Relaxed structures: In2Ge2O7

Hydrostatic pressure was applied to In2Ge2O7. The atoms and the lattice relaxed at each pressure.

In2Ge2O7 (C2/m), at 2.5 GPa, relaxed in PBE (VASP):
{"group": "C2/m", "cell": {"a": 6.731, "b": 8.892, "c": 4.979, "beta": 102.24}, "sites": [["Ge", "4i", 0.2351, 0, 0.4072], ["In", "4g", 0, 0.3065, 0], ["O", "2c", 0, 0, 0.5], ["O", "4i", 0.0893, 0.5, 0.2726], ["O", "8j", 0.2408, 0.1667, 0.2133]]}

In2Ge2O7 (C2/m), at 5 GPa, relaxed in PBE (VASP):
{"group": "C2/m", "cell": {"a": 6.704, "b": 8.807, "c": 4.951, "beta": 101.93}, "sites": [["Ge", "4i", 0.2366, 0, 0.4092], ["In", "4g", 0, 0.305, 0], ["O", "2c", 0, 0, 0.5], ["O", "4i", 0.0887, 0.5, 0.271], ["O", "8j", 0.2422, 0.1683, 0.2162]]}

In2Ge2O7 (C2/m), at 7.5 GPa, relaxed in PBE (VASP):
{"group": "C2/m", "cell": {"a": 6.681, "b": 8.718, "c": 4.926, "beta": 101.56}, "sites": [["Ge", "4i", 0.2382, 0, 0.4115], ["In", "4g", 0, 0.3032, 0], ["O", "2c", 0, 0, 0.5], ["O", "4i", 0.0882, 0.5, 0.2693], ["O", "8j", 0.2438, 0.17, 0.2193]]}

In2Ge2O7 (C2/m), at 10 GPa, relaxed in PBE (VASP):
{"group": "C2/m", "cell": {"a": 6.663, "b": 8.621, "c": 4.902, "beta": 101.14}, "sites": [["Ge", "4i", 0.2399, 0, 0.4142], ["In", "4g", 0, 0.3012, 0], ["O", "2c", 0, 0, 0.5], ["O", "4i", 0.0879, 0.5, 0.2674], ["O", "8j", 0.2455, 0.1718, 0.2227]]}
